Crystal record: NbZr5N5 (C2/m)

NbZr5N5 was derived from HfZr5N5 (C2/m) by replacing Hf by Nb.

The geometry is from r2SCAN (VASP, 520 eV cutoff) under symmetry constraints. Values from PBEsol (VASP) and the machine-learned potential PET-OMAD-S follow a separate relaxation.

Computing times, on virtual CPUs of a shared Intel Xeon server
Method | k-points | One run
r2SCAN (VASP) | 7×7×5 | 3.6 min on 4 CPUs
PBEsol (VASP) | 7×7×5 | 3.1 min on 2 CPUs
MS-B86bl (VASP) | 7×7×5 | 6.6 min on 2 CPUs
PET-OMAD-S | n/a | under 1 s on 1 CPU
One run is the wall time to compute the 11-atom cell from scratch, at fixed geometry with those k-points, plus any analysis of its bands, orbitals and charges, which differs between methods.

The density of states is a broadened average over interpolated bands, and can be 20% or more from the value at the Fermi level itself.

The crystal is monoclinic (C2/m). Its primitive cell in extended XYZ format, in Å:
11
Lattice="5.084 -2.2936 -0.014 5.084 2.2936 -0.014 -2.0611 0 6.0839" pbc="T T T"
N 5.084 0 -0.014
N 1.003 0 2.016
N 7.104 0 4.039
N -0.026 0 5.087
N 8.133 0 0.969
Zr -1.031 0 3.042
Zr 1.969 0 4.076
Zr 6.138 0 1.979
Zr 3.033 0 0.971
Zr 5.074 0 5.085
Nb 0 0 0

Property | Method and value
Formation energy (eV/atom) | r2SCAN gives −1.678, PBEsol gives −1.682, PET-OMAD-S gives −1.699
Volume per atom (Å³) | r2SCAN gives 12.89, PBEsol gives 12.60, PET-OMAD-S gives 12.59
Bulk modulus (GPa) | PET-OMAD-S gives 213
Density of states within 0.4 eV of E_F (states/eV per atom) | r2SCAN gives 0.42, PBEsol gives 0.42

It has no band gap in r2SCAN, and the states at the Fermi level are mainly Zr d and Nb d.

At 0 K, PET-OMAD-S finds no imaginary vibration at the zone centre.